Relaxed structures: Fe3Sn

In Fe3Sn, one Sn atom in 6 was replaced by V, Cr or Ru. All runs used one cell of 24 atoms, in which the atoms and the lattice relaxed.

V substituting for Sn in Fe3Sn (P63/mmc), 1 in 6, spin-polarized, relaxed in PBEsol (VASP) (doubtful):
{"group": "R32", "cell": {"a": 9.177, "c": 12.625}, "sites": [["Fe", "9d", 0, 0.8154, 0], ["Fe", "9e", 0, 0.5177, 0.5], ["Fe", "18f", 0.0009, 0.8248, 0.3368], ["Fe", "18f", 0.0065, 0.5162, 0.1666], ["Sn", "6c", 0, 0, 0.1668], ["Sn", "9d", 0, 0.3337, 0], ["V", "3b", 0, 0, 0.5]]}

Cr substituting for Sn in Fe3Sn (P63/mmc), 1 in 6, spin-polarized, relaxed in PBEsol (VASP) (doubtful):
{"group": "R32", "cell": {"a": 9.172, "c": 12.617}, "sites": [["Cr", "3a", 0, 0, 0], ["Fe", "9d", 0, 0.5186, 0], ["Fe", "9e", 0, 0.8161, 0.5], ["Fe", "18f", 0.001, 0.8243, 0.8376], ["Fe", "18f", 0.007, 0.5157, 0.6666], ["Sn", "6c", 0, 0, 0.3326], ["Sn", "9e", 0, 0.3334, 0.5]]}

Ru substituting for Sn in Fe3Sn (P63/mmc), 1 in 6, spin-polarized, relaxed in PBEsol (VASP) (doubtful):
{"group": "R32", "cell": {"a": 9.16, "c": 12.644}, "sites": [["Fe", "9d", 0, 0.5182, 0], ["Fe", "9e", 0, 0.814, 0.5], ["Fe", "18f", 0.0015, 0.8267, 0.8373], ["Fe", "18f", 0.0074, 0.5164, 0.6664], ["Ru", "3a", 0, 0, 0], ["Sn", "6c", 0, 0, 0.3338], ["Sn", "9e", 0, 0.3333, 0.5]]}
